Relaxed structures: Mg2Zn3O5

One point defect at a time was put into Mg2Zn3O5: O vacancy (site 1 of 3); O vacancy (site 2 of 3); Zn vacancy (site 1 of 2). The perfect cell has 30 atoms. Its lattice was held, and the atoms relaxed.

A neutral O vacancy (site 1 of 3) in Mg2Zn3O5 (Imm2), 30-atom cell, relaxed in PBEsol (VASP):
29
Lattice="-3.2436 0 4.5159 6.4872 0 4.5159 1.6218 8.0877 -2.258" pbc="T T T"
Zn -0.012 0 0.027
Mg 0.001 6.486 0.012
Mg 3.257 6.479 -0.024
O 1.631 3.232 1.113
O 1.642 6.503 1.106
O 4.859 6.507 1.123
Mg 1.635 1.609 2.234
Zn 1.626 4.871 2.22
Zn 4.864 4.881 2.25
Mg -1.621 1.602 2.269
O 0.021 1.585 3.364
O 3.237 1.581 3.381
O 3.239 4.846 3.387
O 0.009 4.855 3.371
O 6.485 4.866 3.391
Zn 0.004 3.216 4.478
Zn 3.242 3.207 4.508
Zn 6.486 3.236 4.509
Mg 3.231 6.425 4.546
Zn 0.226 0 4.601
Zn 3.016 0 4.63
O -1.557 0 5.602
O 4.798 0 5.631
O 1.617 3.242 5.645
O 4.864 3.222 5.649
O 4.853 6.481 5.628
Mg 1.61 1.663 6.804
Zn 4.864 4.852 6.767
O 3.231 1.607 7.886

A neutral O vacancy (site 2 of 3) in Mg2Zn3O5 (Imm2), 30-atom cell, relaxed in PBEsol (VASP):
29
Lattice="-3.2436 0 4.5159 6.4872 0 4.5159 1.6218 8.0877 -2.258" pbc="T T T"
Zn 1.613 8.078 -2.24
Mg 3.245 6.471 0.033
O 1.624 3.223 1.145
O 1.612 6.471 1.132
O 4.869 6.548 1.15
O 1.625 0.012 1.171
Zn 4.866 4.88 2.246
Mg -1.625 1.627 2.264
Mg 1.586 1.628 2.276
Zn 1.627 4.853 2.275
Zn 1.626 8.083 2.283
O -0.011 1.615 3.391
O 3.249 4.772 3.416
O -0.009 4.865 3.397
O 6.489 4.861 3.386
O 3.257 8.085 3.411
Zn 3.246 0.22 4.433
Zn 3.246 2.997 4.401
Zn 0.007 3.243 4.52
Zn 6.478 3.246 4.514
Mg 3.246 6.433 4.526
Mg 6.48 6.475 4.513
O 4.845 0.014 5.65
O 1.64 3.233 5.641
O 4.842 3.218 5.624
O 4.869 6.473 5.637
Zn 4.857 4.841 6.749
Mg 1.678 1.625 6.767
O 3.255 1.614 7.91

A neutral Zn vacancy (site 1 of 2) in Mg2Zn3O5 (Imm2), 30-atom cell, spin-polarized, relaxed in PBEsol (VASP):
29
Lattice="-3.2436 0 4.5159 6.4872 0 4.5159 1.6218 8.0877 -2.258" pbc="T T T"
Zn 0.003 3.238 -0.003
Mg 3.246 6.449 -0.004
Mg 0.012 6.47 0.019
O 1.622 3.253 1.125
O 1.638 6.47 1.109
O 4.857 6.454 1.133
Zn 1.621 4.868 2.25
Mg -1.61 1.617 2.277
Mg 1.624 1.638 2.254
Zn -1.618 4.85 2.255
Zn 4.868 4.852 2.268
O 0.017 1.618 3.367
O 3.236 1.634 3.391
O 0.001 4.834 3.383
O 3.233 4.848 3.386
O 6.502 4.856 3.385
Zn -0.004 0 4.498
Zn 3.237 0 4.505
Zn -0.001 3.22 4.507
Zn 3.246 3.235 4.526
Mg 3.229 6.474 4.526
O 4.858 6.259 5.529
O 1.613 0 5.641
O 1.611 3.24 5.644
O 4.88 3.232 5.643
O -1.403 0 5.771
O 4.646 0 5.77
Mg 1.607 1.614 6.784
O 3.236 1.829 7.787
